Relaxed structures: Ti2N

In Ti2N, every Ti atom was replaced by V or Zr. Each began in the structure of Ti2N, and the atoms and the lattice relaxed within its symmetry.

Ti2N (P42/mnm), relaxed in PBE (VASP):
{"group": "P4_2/mnm", "cell": {"a": 4.954, "c": 3.035}, "sites": [["N", "2a", 0, 0, 0], ["Ti", "4f", 0.203, 0.797, 0.5]]}

V2N (P42/mnm), unstable to distortion according to a learned potential, relaxed in LDA (Quantum ESPRESSO):
{"group": "P4_2/mnm", "cell": {"a": 4.648, "c": 2.821}, "sites": [["N", "2a", 0, 0, 0], ["V", "4f", 0.2063, 0.7937, 0.5]]}

V2N (P42/mnm), unstable to distortion according to a learned potential, relaxed in PBEsol (SIESTA):
{"group": "P4_2/mnm", "cell": {"a": 4.697, "c": 2.85}, "sites": [["N", "2a", 0, 0, 0], ["V", "4f", 0.2067, 0.7933, 0.5]]}

Zr2N (P42/mnm), relaxed in PBE (VASP):
{"group": "P4_2/mnm", "cell": {"a": 5.423, "c": 3.306}, "sites": [["N", "2a", 0, 0, 0], ["Zr", "4f", 0.2038, 0.7962, 0.5]]}

V2N (P42/mnm), held on the lattice of Ti2N, relaxed in PBE (VASP):
{"group": "P4_2/mnm", "cell": {"a": 4.954, "c": 3.035}, "sites": [["N", "2a", 0, 0, 0], ["V", "4f", 0.2038, 0.7962, 0.5]]}

V2N (P42/mnm), held on the lattice of Ti2N, relaxed in PBEsol (SIESTA):
{"group": "P4_2/mnm", "cell": {"a": 4.913, "c": 3.013}, "sites": [["N", "2a", 0, 0, 0], ["V", "4f", 0.204, 0.796, 0.5]]}
